Monoclinic AgSnAsTe3 from first principles

The starting structure is a calculated one from the Alexandria database (agm005033119).

r2SCAN: meta-GGA DFT (our DFT code), gave the structure
PBEsol: plane-wave DFT (our DFT code), relaxed for itself
PET-OMAD-S: machine-learned potential, relaxed for itself

Computing times, on virtual CPUs of a shared AMD EPYC server
Method | k-points | One run
r2SCAN (our DFT code) | 3×6×3 | 90 s on 1 CPU
r2SCAN (VASP) | 3×6×3 | not given
PBEsol (our DFT code) | 3×6×3 | 61 s on 1 CPU
r2SCAN+rVV10 (our DFT code) | 3×6×3 | 61 s on 1 CPU
SCAN+rVV10 (VASP) | 3×6×3 | not given
HSE06 (our DFT code) | 2×3×2 | 58 s on 2 CPUs
HSE06 (VASP) | 2×3×2 | not given
PET-OMAD-S | n/a | under 1 s on 1 CPU
One run is the wall time to compute the 12-atom cell from scratch, at fixed geometry with those k-points, plus any analysis of its bands, orbitals and charges, which differs between methods. Semilocal runs correct the energies, forces and stresses of HSE06 (our DFT code) and HSE06 (VASP) for a coarse k-mesh, and a single run's time leaves them out.

data_AgSnAsTe3
_symmetry_space_group_name_H-M 'P21/m'
_symmetry_Int_Tables_number 11
_cell_length_a 8.851
_cell_length_b 4.168
_cell_length_c 9.8
_cell_angle_alpha 90
_cell_angle_beta 101.08
_cell_angle_gamma 90
loop_
_atom_site_label
_atom_site_fract_x
_atom_site_fract_y
_atom_site_fract_z
As1 0.3183 0.25 0.39
Ag1 0.0667 0.75 0.0922
Sn1 0.7894 0.25 0.2241
Te1 0.1092 0.75 0.3811
Te2 0.4289 0.25 0.6611
Te3 0.2661 0.25 0.0096

Sn has 4 Te at 3.07 to 3.19 Å.

Property | Method and value
Formation energy (eV/atom) | r2SCAN gives −0.065, PBEsol gives −0.080, PET-OMAD-S gives −0.072
Bulk modulus (GPa) | PBEsol gives 38, PET-OMAD-S gives 32
Shear modulus (GPa) | PBEsol gives 18, PET-OMAD-S gives 18

At 0 K, PBEsol finds no imaginary vibration at the zone centre.